Hf3TiAlSi3 (Pm)

The starting structure is that of HfSi (Pnma), with 1/4 of the Si replaced by Al and 1/4 of the Hf replaced by Ti in one ordered arrangement.

The geometry is from PBEsol (VASP, 500 eV cutoff) under symmetry constraints. Values from the machine-learned potential PET-OMAD-S follow a separate relaxation.

Computing times, on virtual CPUs of a shared server
Method | k-points | One run
PBEsol (VASP) | 7×10×6 | 4.2 min on 2 CPUs
SCAN (VASP) | 7×10×6 | 3.4 min on 8 CPUs
PET-OMAD-S | n/a | under 1 s on 1 CPU
One run is the wall time to compute the 8-atom cell from scratch, at fixed geometry with those k-points, plus any analysis of its bands, orbitals and charges, which differs between methods.

The density of states is a broadened average over interpolated bands, and can be 20% or more from the value at the Fermi level itself.

Method | Formation energy (eV/atom) | Volume per atom (Å³) | Bulk modulus (GPa) | Density of states at E_F (states/eV per atom)
PBEsol | −0.752 | 16.69 | n/a | 0.42
PET-OMAD-S | −0.756 | 16.72 | 135 | n/a

It has no band gap in PBEsol, and the states at the Fermi level are mainly Hf d and Ti d.

At 0 K, PET-OMAD-S finds no imaginary vibration in a supercell of 64 atoms.

The crystal is monoclinic, Pm (No. 6), with a = 5.240 Å, b = 3.719 Å, c = 6.852 Å, β = 90.8°. Its sites are Al 1a (0.354, 0, 0.947); Si 1b (0.865, 1/2, 0.544), 1a (0.151, 0, 0.468), 1b (0.633, 1/2, 0.040); Ti 1b (0.383, 1/2, 0.666); Hf 1a (0.628, 0, 0.329), 1a (0.865, 0, 0.821), 1b (0.121, 1/2, 0.185).